Crystal record: ZnGa4Al5 (P2/m)

The starting structure is a calculated one from the Alexandria database (agm006129759).

PBEsol: plane-wave DFT, gave the structure
PET-OMat-S: machine-learned potential, relaxed for itself
r2SCAN: meta-GGA DFT, relaxed for itself

Computing times, on virtual CPUs of a shared AMD EPYC server
Method | k-points | One run
PBEsol | 12×12×2 | 59 s on 1 CPU
r2SCAN | 12×12×2 | 75 s on 1 CPU
HSE06 | 11×11×2 | 95 s on 6 CPUs
HSEsol | 11×11×2 | 72 s on 6 CPUs
PET-OMat-S | n/a | under 1 s on 1 CPU
One run is the wall time to compute the 10-atom cell from scratch, at fixed geometry with those k-points, plus any analysis of its bands, orbitals and charges, which differs between methods.

The relaxed crystal lies within 0.1 Å of the higher symmetry P4/mmm. In a test of crystals so near a higher symmetry, about one in twenty had stopped over 1 meV per atom short of its minimum. PBEsol: This metal's shear constants change too much with the k-mesh or smearing to give. The density of states is a broadened average over interpolated bands, and can be 20% or more from the value at the Fermi level itself.

Monoclinic, P2/m (No. 10), with a = 2.888 Å, b = 2.887 Å, c = 19.667 Å, β = 90.3°
Al 1h (1/2, 1/2, 1/2), 2n (0.501, 1/2, 0.0948), 2n (0.501, 1/2, 0.2977)
Zn 1a (0, 0, 0)
Ga 2m (0.000, 0, 0.6009), 2m (0.001, 0, 0.1968)

Property | Method and value
Formation energy (eV/atom) | PBEsol gives 0.023, PET-OMat-S gives 0.041, r2SCAN gives 0.083
Volume per atom (Å³) | PBEsol gives 16.39, PET-OMat-S gives 17.21, r2SCAN gives 16.24
Bulk modulus (GPa) | PBEsol gives 72, PET-OMat-S gives 52, r2SCAN gives 77
Density of states at E_F (states/eV per atom) | PBEsol gives 0.41, r2SCAN gives 0.38
Highest phonon at Γ (cm⁻¹) | PBEsol gives 243, PET-OMat-S gives 216, r2SCAN gives 253

It has no band gap in PBEsol. It has none in HSE06 or HSEsol either.

At 0 K, PBEsol finds no imaginary vibration at the zone centre, though PET-OMat-S finds a vibration that is very soft or unstable. In PBEsol it is unstable against its elements.